Computed properties of Hf2ZrTiN4 (C2/m)

The starting structure is that of ZrN (Fm-3m), with 1/2 of the Zr replaced by Hf and 1/4 of the Zr replaced by Ti in one ordered arrangement.

Method
The geometry is from r2SCAN (our DFT code, 500 eV cutoff) under symmetry constraints. Values from PBEsol (our DFT code) and the machine-learned potential PET-OMat-S follow a separate relaxation.

Computing times, on virtual CPUs of a shared Intel Xeon (Granite Rapids) server
Method | k-points | One run
r2SCAN (our DFT code) | 11×11×6 | 58 s on 6 CPUs
r2SCAN (VASP) | 11×11×6 | not given
PBEsol (our DFT code) | 11×11×6 | 94 s on 2 CPUs
r2SCAN+D3(BJ) (our DFT code) | 11×11×6 | 3.6 min on 1 CPU
PET-OMat-S | n/a | under 1 s on 1 CPU
One run is the wall time to compute the 8-atom cell from scratch, at fixed geometry with those k-points, plus any analysis of its bands, orbitals and charges, which differs between methods.

The density of states is a broadened average over interpolated bands, and can be 20% or more from the value at the Fermi level itself.

Properties
Property | r2SCAN | PBEsol | PET-OMat-S
Formation energy (eV/atom) | −1.894 | −1.877 | −1.788
Volume per atom (Å³) | 11.27 | 11.05 | 11.36
Bulk modulus (GPa) | n/a | 273 | 242
Density of states at E_F (states/eV per atom) | 0.36 | 0.36 | n/a
Shear modulus (GPa) | n/a | 167 | 138
Debye temperature from elasticity (K) | n/a | 595 | 544
Highest phonon at Γ (cm⁻¹) | n/a | 568 | 546

It has no band gap in r2SCAN, and the states at the Fermi level are mainly Ti d and Hf d.

Stability
At 0 K, PBEsol finds no imaginary vibration at the zone centre.

Structure
data_Hf2ZrTiN4
_symmetry_space_group_name_H-M 'C2/m'
_symmetry_Int_Tables_number 12
_cell_length_a 10.495
_cell_length_b 3.174
_cell_length_c 5.496
_cell_angle_alpha 90
_cell_angle_beta 99.96
_cell_angle_gamma 90
loop_
_atom_site_label
_atom_site_fract_x
_atom_site_fract_y
_atom_site_fract_z
N1 0.3719 0 0.1297
N2 0.1243 0 0.3802
Ti1 0 0.5 0.5
Zr1 0 0 0
Hf1 0.2479 0 0.7449